Relaxed structures: Rb2PdF2Cl2

In Rb2PdF2Cl2, one Rb atom in 8 (site 2 of 2) was replaced by K, Cs or Ba. All runs used one cell of 28 atoms, in which the atoms and the lattice relaxed.

Rb2PdF2Cl2 (Pmm2), relaxed in PBEsol:
{"group": "Pmm2", "cell": {"a": 3.924, "b": 6.697, "c": 6.73}, "sites": [["Cl", "2h", 0.5, 0.2407, 0.6855], ["F", "2h", 0.5, 0.2093, 0.2386], ["Pd", "1c", 0.5, 0, 0.4529], ["Rb", "1a", 0, 0, 0.0012], ["Rb", "1b", 0, 0.5, 0.3809]]}

Rb2PdF2Cl2 (Pmm2), relaxed in HSE06:
{"group": "Pmm2", "cell": {"a": 4.004, "b": 6.848, "c": 6.858}, "sites": [["Cl", "2h", 0.5, 0.2375, 0.6826], ["F", "2h", 0.5, 0.2044, 0.2427], ["Pd", "1c", 0.5, 0, 0.4526], ["Rb", "1a", 0, 0, 0.9995], ["Rb", "1b", 0, 0.5, 0.3803]]}

K substituting for Rb (site 2 of 2) in Rb2PdF2Cl2 (Pmm2), 1 in 8, relaxed in r2SCAN:
{"group": "Fmm2", "cell": {"a": 13.47, "b": 15.595, "c": 13.578}, "sites": [["Cl", "16e", 0.1278, 0.1228, 0.0934], ["Cl", "16e", 0.1294, 0.1262, 0.5914], ["F", "16e", 0.1421, 0.1209, 0.8714], ["F", "16e", 0.1482, 0.1248, 0.369], ["K", "4a", 0, 0, 0.9446], ["Pd", "16e", 0.2481, 0.1235, 0.9767], ["Rb", "4a", 0, 0, 0.4355], ["Rb", "8b", 0.25, 0.25, 0.2516], ["Rb", "8c", 0, 0.2488, 0.9367], ["Rb", "8d", 0.2464, 0, 0.7509]]}

K substituting for Rb (site 2 of 2) in Rb2PdF2Cl2 (Pmm2), 1 in 8, relaxed in PBEsol:
{"group": "Fmm2", "cell": {"a": 13.308, "b": 15.589, "c": 13.485}, "sites": [["Cl", "16e", 0.1281, 0.1227, 0.0931], ["Cl", "16e", 0.1296, 0.1261, 0.5914], ["F", "16e", 0.1415, 0.1213, 0.8707], ["F", "16e", 0.1471, 0.125, 0.3685], ["K", "4a", 0, 0, 0.9463], ["Pd", "16e", 0.2483, 0.1236, 0.9763], ["Rb", "4a", 0, 0, 0.4384], ["Rb", "8b", 0.25, 0.25, 0.2506], ["Rb", "8c", 0, 0.2487, 0.9397], ["Rb", "8d", 0.2466, 0, 0.7503]]}

K substituting for Rb (site 2 of 2) in Rb2PdF2Cl2 (Pmm2), 1 in 8, relaxed in HSE06:
{"group": "Fmm2", "cell": {"a": 13.604, "b": 15.922, "c": 13.741}, "sites": [["Cl", "16e", 0.1298, 0.1226, 0.0921], ["Cl", "16e", 0.1311, 0.1262, 0.5895], ["F", "16e", 0.1435, 0.1212, 0.873], ["F", "16e", 0.1501, 0.1252, 0.3703], ["K", "4a", 0, 0, 0.9479], ["Pd", "16e", 0.2481, 0.1237, 0.9762], ["Rb", "4a", 0, 0, 0.4372], ["Rb", "8b", 0.25, 0.25, 0.2494], ["Rb", "8c", 0, 0.2483, 0.9395], ["Rb", "8d", 0.2453, 0, 0.7496]]}

Cs substituting for Rb (site 2 of 2) in Rb2PdF2Cl2 (Pmm2), 1 in 8, relaxed in r2SCAN:
{"group": "Fmm2", "cell": {"a": 13.69, "b": 15.87, "c": 13.509}, "sites": [["Cl", "16e", 0.1294, 0.1232, 0.9048], ["Cl", "16e", 0.1312, 0.1273, 0.4078], ["Cs", "4a", 0, 0, 0.5747], ["F", "16e", 0.1438, 0.1251, 0.1288], ["F", "16e", 0.1517, 0.1301, 0.6316], ["Pd", "16e", 0.2476, 0.1267, 0.0228], ["Rb", "4a", 0, 0, 0.0594], ["Rb", "8b", 0.25, 0.25, 0.2496], ["Rb", "8c", 0, 0.2483, 0.0607], ["Rb", "8d", 0.245, 0, 0.2479]]}

Cs substituting for Rb (site 2 of 2) in Rb2PdF2Cl2 (Pmm2), 1 in 8, relaxed in PBEsol:
{"group": "Fmm2", "cell": {"a": 13.508, "b": 15.848, "c": 13.434}, "sites": [["Cl", "16e", 0.1298, 0.1234, 0.9055], ["Cl", "16e", 0.1314, 0.1276, 0.4079], ["Cs", "4a", 0, 0, 0.5689], ["F", "16e", 0.1432, 0.1249, 0.1296], ["F", "16e", 0.1502, 0.1297, 0.6321], ["Pd", "16e", 0.2479, 0.1266, 0.0233], ["Rb", "4a", 0, 0, 0.0569], ["Rb", "8b", 0.25, 0.25, 0.2501], ["Rb", "8c", 0, 0.2482, 0.0581], ["Rb", "8d", 0.2455, 0, 0.2491]]}

Cs substituting for Rb (site 2 of 2) in Rb2PdF2Cl2 (Pmm2), 1 in 8, relaxed in HSE06:
{"group": "Fmm2", "cell": {"a": 13.83, "b": 16.178, "c": 13.694}, "sites": [["Cl", "16e", 0.1316, 0.1233, 0.9063], ["Cl", "16e", 0.1329, 0.1278, 0.41], ["Cs", "4a", 0, 0, 0.5717], ["F", "16e", 0.1449, 0.1244, 0.127], ["F", "16e", 0.1535, 0.1295, 0.6304], ["Pd", "16e", 0.2475, 0.1263, 0.0234], ["Rb", "4a", 0, 0, 0.0557], ["Rb", "8b", 0.25, 0.25, 0.2506], ["Rb", "8c", 0, 0.2475, 0.0579], ["Rb", "8d", 0.2435, 0, 0.2504]]}

Ba substituting for Rb (site 2 of 2) in Rb2PdF2Cl2 (Pmm2), 1 in 8, spin-polarized, relaxed in r2SCAN:
{"group": "Fmm2", "cell": {"a": 13.396, "b": 15.57, "c": 13.591}, "sites": [["Ba", "4a", 0, 0, 0.948], ["Cl", "16e", 0.1231, 0.1223, 0.096], ["Cl", "16e", 0.1289, 0.1274, 0.5916], ["F", "16e", 0.1312, 0.1118, 0.872], ["F", "16e", 0.1501, 0.1234, 0.3664], ["Pd", "16e", 0.2452, 0.1205, 0.9772], ["Rb", "4a", 0, 0, 0.4356], ["Rb", "8b", 0.25, 0.25, 0.2521], ["Rb", "8c", 0, 0.2442, 0.4348], ["Rb", "8d", 0.2485, 0, 0.748]]}

Ba substituting for Rb (site 2 of 2) in Rb2PdF2Cl2 (Pmm2), 1 in 8, spin-polarized, relaxed in PBEsol:
{"group": "Fmm2", "cell": {"a": 13.196, "b": 15.541, "c": 13.51}, "sites": [["Ba", "4a", 0, 0, 0.95], ["Cl", "16e", 0.1228, 0.1216, 0.0959], ["Cl", "16e", 0.1292, 0.1272, 0.5911], ["F", "16e", 0.1296, 0.1114, 0.8719], ["F", "16e", 0.1499, 0.1235, 0.3659], ["Pd", "16e", 0.2446, 0.1199, 0.9771], ["Rb", "4a", 0, 0, 0.4379], ["Rb", "8b", 0.25, 0.25, 0.2505], ["Rb", "8c", 0, 0.2448, 0.4377], ["Rb", "8d", 0.2481, 0, 0.7474]]}
